Relaxed structures: Mg3SeTe2

In Mg3SeTe2, one Mg atom in 15 (next to 1 Se and 3 Te) was replaced by Li, Al or Zn. All runs used one cell of 30 atoms, in which the atoms and the lattice relaxed.

Li substituting for Mg (next to 1 Se and 3 Te) in Mg3SeTe2 (Imm2), 1 in 15, relaxed in PBEsol (VASP):
30
Lattice="-6.466 -3.2 -6.6801 -6.4707 -3.1842 6.6774 -8.6034 6.3391 0.0102" pbc="T T T"
Se -8.603 -1.625 -6.673
Mg -12.89 -0.131 -4.565
Mg -8.503 -0.145 -4.572
Te -15.069 1.592 -4.464
Te -10.697 1.592 -4.464
Te -4.32 -1.504 -2.272
Te -12.918 -1.567 -2.179
Te -8.599 -1.572 -2.187
Mg -10.765 -3.329 -2.082
Mg -15.014 3.046 -2.072
Mg -10.823 3.048 -2.085
Mg -12.896 -6.235 -0.024
Se -10.784 -4.811 -0.03
Mg -17.259 0.127 0
Mg -12.916 0.119 0.048
Mg -8.609 0.129 0.035
Mg -4.296 0.12 -0.032
Se -15.084 1.548 0.02
Se -10.769 1.574 0.015
Se -6.454 1.579 0.017
Li -10.761 -3.442 2.018
Mg -15.18 3.071 2.089
Mg -10.789 3.074 2.107
Te -12.816 -1.574 2.247
Te -8.781 -1.563 2.225
Te -4.381 -1.555 2.196
Te -15.127 1.595 4.453
Te -10.776 1.619 4.484
Mg -12.93 -0.121 4.597
Mg -8.607 -0.118 4.581

Al substituting for Mg (next to 1 Se and 3 Te) in Mg3SeTe2 (Imm2), 1 in 15, spin-polarized, relaxed in PBEsol (VASP):
30
Lattice="-6.6306 -3.119 -6.6612 -6.6316 -3.1254 6.6653 -8.8321 6.2247 -0.0023" pbc="T T T"
Mg -13.237 -0.095 -4.567
Mg -8.823 -0.13 -4.56
Te -15.458 1.56 -4.477
Te -11.009 1.568 -4.475
Te -13.275 -1.582 -2.211
Te -8.836 -1.558 -2.18
Te -4.421 -1.484 -2.248
Mg -11.051 -3.215 -2.101
Mg -15.464 3.001 -2.106
Mg -11.02 3.036 -2.116
Mg -13.263 -6.074 0.013
Mg -13.228 0.131 -0.033
Mg -17.651 0.169 0.019
Mg -8.877 0.174 -0.016
Mg -4.423 0.189 0.013
Se -15.432 1.507 -0.006
Se -6.647 1.51 0.013
Se -2.207 1.531 -0.008
Se -11.069 1.554 -0.014
Se -11.047 -4.62 0.11
Al -11.043 -3.221 2.132
Mg -15.477 2.983 2.09
Mg -11.063 3.04 2.087
Te -13.164 -1.621 2.186
Te -8.938 -1.602 2.189
Te -4.463 -1.546 2.177
Te -15.431 1.555 4.472
Te -11.075 1.598 4.474
Mg -13.229 -0.127 4.59
Mg -8.885 -0.084 4.584

Zn substituting for Mg (next to 1 Se and 3 Te) in Mg3SeTe2 (Imm2), 1 in 15, relaxed in PBEsol (VASP):
30
Lattice="-6.6331 -3.1094 -6.6296 -6.6333 -3.1202 6.6349 -8.8446 6.2303 -0.0049" pbc="T T T"
Mg -13.25 -0.075 -4.556
Mg -8.814 -0.094 -4.553
Te -15.478 1.564 -4.448
Te -11.023 1.575 -4.445
Te -4.417 -1.479 -2.288
Te -13.285 -1.562 -2.202
Te -8.84 -1.551 -2.184
Mg -15.45 3.048 -2.096
Mg -11.058 3.07 -2.097
Mg -11.059 -3.195 -2.046
Mg -13.24 -6.048 0.029
Mg -13.257 0.131 0.001
Mg -8.874 0.149 0.009
Mg -17.692 0.198 0.027
Mg -4.427 0.152 -0.027
Se -15.454 1.535 -0.006
Se -11.074 1.547 -0.015
Se -6.648 1.511 0.001
Se -2.21 1.519 -0.012
Se -11.049 -4.628 0.103
Zn -11.054 -3.169 2.105
Mg -15.502 3.032 2.085
Mg -11.076 3.034 2.085
Te -13.181 -1.613 2.178
Te -8.933 -1.607 2.179
Te -4.446 -1.534 2.189
Mg -13.257 -0.117 4.538
Mg -8.877 -0.101 4.534
Te -15.451 1.575 4.455
Te -11.074 1.587 4.464
